Relaxed structures: In3AlO6

One point defect at a time was put into In3AlO6: O vacancy (next to 4 In); O vacancy (next to 3 Al); Al-on-In antisite (5-fold site). The perfect cell has 30 atoms. Its lattice was held, and the atoms relaxed.

In3AlO6 (P-6m2), relaxed in r2SCAN+D3(BJ)-ATM:
{"group": "P-6m2", "cell": {"a": 3.41, "c": 12.055}, "sites": [["Al", "1a", 0, 0, 0], ["In", "1f", "2/3", "1/3", 0.5], ["In", "2h", "1/3", "2/3", 0.2345], ["O", "1c", "1/3", "2/3", 0], ["O", "1d", "1/3", "2/3", 0.5], ["O", "2g", 0, 0, 0.1519], ["O", "2i", "2/3", "1/3", 0.3193]]}

A neutral O vacancy (next to 4 In) in In3AlO6 (P-6m2), 30-atom cell, relaxed in r2SCAN:
{"group": "P31m", "cell": {"a": 5.916, "c": 12.082}, "sites": [["Al", "3c", 0, 0.6667, 0.9982], ["In", "1a", 0, 0, 0.5779], ["In", "2b", "1/3", "2/3", 0.4934], ["In", "3c", 0, 0.3276, 0.2356], ["In", "3c", 0, 0.3477, 0.7698], ["O", "1a", 0, 0, 0.3059], ["O", "2b", "1/3", "2/3", 0.317], ["O", "2b", "1/3", "2/3", 0.6815], ["O", "3c", 0, 0.3119, 0.5005], ["O", "3c", 0, 0.3354, 0.9894], ["O", "3c", 0, 0.6579, 0.1464], ["O", "3c", 0, 0.6785, 0.844]]}

A neutral O vacancy (next to 4 In) in In3AlO6 (P-6m2), 30-atom cell, relaxed in PBEsol:
{"group": "P31m", "cell": {"a": 5.921, "c": 12.084}, "sites": [["Al", "3c", 0, 0.6668, 0.9982], ["In", "1a", 0, 0, 0.5787], ["In", "2b", "1/3", "2/3", 0.4938], ["In", "3c", 0, 0.3273, 0.2362], ["In", "3c", 0, 0.3481, 0.7693], ["O", "1a", 0, 0, 0.3068], ["O", "2b", "1/3", "2/3", 0.3172], ["O", "2b", "1/3", "2/3", 0.6811], ["O", "3c", 0, 0.3112, 0.5003], ["O", "3c", 0, 0.3354, 0.989], ["O", "3c", 0, 0.6577, 0.147], ["O", "3c", 0, 0.679, 0.8433]]}

A neutral O vacancy (next to 4 In) in In3AlO6 (P-6m2), 30-atom cell, relaxed in r2SCAN+D3(BJ)-ATM:
{"group": "P31m", "cell": {"a": 5.906, "c": 12.055}, "sites": [["Al", "3c", 0, 0.6668, 0.9982], ["In", "1a", 0, 0, 0.5781], ["In", "2b", "1/3", "2/3", 0.4935], ["In", "3c", 0, 0.3275, 0.2358], ["In", "3c", 0, 0.3473, 0.7696], ["O", "1a", 0, 0, 0.3065], ["O", "2b", "1/3", "2/3", 0.317], ["O", "2b", "1/3", "2/3", 0.6813], ["O", "3c", 0, 0.3115, 0.5002], ["O", "3c", 0, 0.3353, 0.9894], ["O", "3c", 0, 0.658, 0.1466], ["O", "3c", 0, 0.6784, 0.8439]]}

A neutral O vacancy (next to 3 Al) in In3AlO6 (P-6m2), 30-atom cell, relaxed in r2SCAN:
{"group": "P-62m", "cell": {"a": 5.916, "c": 12.082}, "sites": [["Al", "3f", 0, 0.3757, 0], ["In", "2e", 0, 0, 0.2358], ["In", "3g", 0, 0.6667, 0.5], ["In", "4h", "1/3", "2/3", 0.2372], ["O", "1b", 0, 0, 0.5], ["O", "2c", "1/3", "2/3", 0], ["O", "2d", "1/3", "2/3", 0.5], ["O", "6i", 0, 0.3259, 0.1462], ["O", "6i", 0, 0.6663, 0.3165]]}

A neutral O vacancy (next to 3 Al) in In3AlO6 (P-6m2), 30-atom cell, relaxed in PBEsol:
{"group": "P-62m", "cell": {"a": 5.921, "c": 12.084}, "sites": [["Al", "3f", 0, 0.3789, 0], ["In", "2e", 0, 0, 0.2372], ["In", "3g", 0, 0.6666, 0.5], ["In", "4h", "1/3", "2/3", 0.2373], ["O", "1b", 0, 0, 0.5], ["O", "2c", "1/3", "2/3", 0], ["O", "2d", "1/3", "2/3", 0.5], ["O", "6i", 0, 0.3232, 0.1458], ["O", "6i", 0, 0.6656, 0.3164]]}

A neutral O vacancy (next to 3 Al) in In3AlO6 (P-6m2), 30-atom cell, relaxed in r2SCAN+D3(BJ)-ATM:
{"group": "P-62m", "cell": {"a": 5.906, "c": 12.055}, "sites": [["Al", "3f", 0, 0.3744, 0], ["In", "2e", 0, 0, 0.2359], ["In", "3g", 0, 0.6667, 0.5], ["In", "4h", "1/3", "2/3", 0.2372], ["O", "1b", 0, 0, 0.5], ["O", "2c", "1/3", "2/3", 0], ["O", "2d", "1/3", "2/3", 0.5], ["O", "6i", 0, 0.3261, 0.1466], ["O", "6i", 0, 0.6662, 0.3165]]}

A neutral Al-on-In antisite (5-fold site) in In3AlO6 (P-6m2), 30-atom cell, relaxed in r2SCAN:
{"group": "P-62m", "cell": {"a": 5.916, "c": 12.082}, "sites": [["Al", "1b", 0, 0, 0.5], ["Al", "3f", 0, 0.6663, 0], ["In", "2d", "1/3", "2/3", 0.5], ["In", "6i", 0, 0.3294, 0.2387], ["O", "2e", 0, 0, 0.3296], ["O", "3f", 0, 0.3332, 0], ["O", "3g", 0, 0.2997, 0.5], ["O", "4h", "1/3", "2/3", 0.3229], ["O", "6i", 0, 0.6662, 0.1538]]}

A neutral Al-on-In antisite (5-fold site) in In3AlO6 (P-6m2), 30-atom cell, relaxed in PBEsol:
{"group": "P-62m", "cell": {"a": 5.921, "c": 12.084}, "sites": [["Al", "1b", 0, 0, 0.5], ["Al", "3f", 0, 0.6664, 0], ["In", "2d", "1/3", "2/3", 0.5], ["In", "6i", 0, 0.3293, 0.2391], ["O", "2e", 0, 0, 0.3301], ["O", "3f", 0, 0.3332, 0], ["O", "3g", 0, 0.3006, 0.5], ["O", "4h", "1/3", "2/3", 0.3229], ["O", "6i", 0, 0.6663, 0.1543]]}

A neutral Al-on-In antisite (5-fold site) in In3AlO6 (P-6m2), 30-atom cell, relaxed in r2SCAN+D3(BJ)-ATM:
{"group": "P-62m", "cell": {"a": 5.906, "c": 12.055}, "sites": [["Al", "1b", 0, 0, 0.5], ["Al", "3f", 0, 0.6663, 0], ["In", "2d", "1/3", "2/3", 0.5], ["In", "6i", 0, 0.3294, 0.2387], ["O", "2e", 0, 0, 0.3298], ["O", "3f", 0, 0.3332, 0], ["O", "3g", 0, 0.2998, 0.5], ["O", "4h", "1/3", "2/3", 0.3228], ["O", "6i", 0, 0.6663, 0.1539]]}
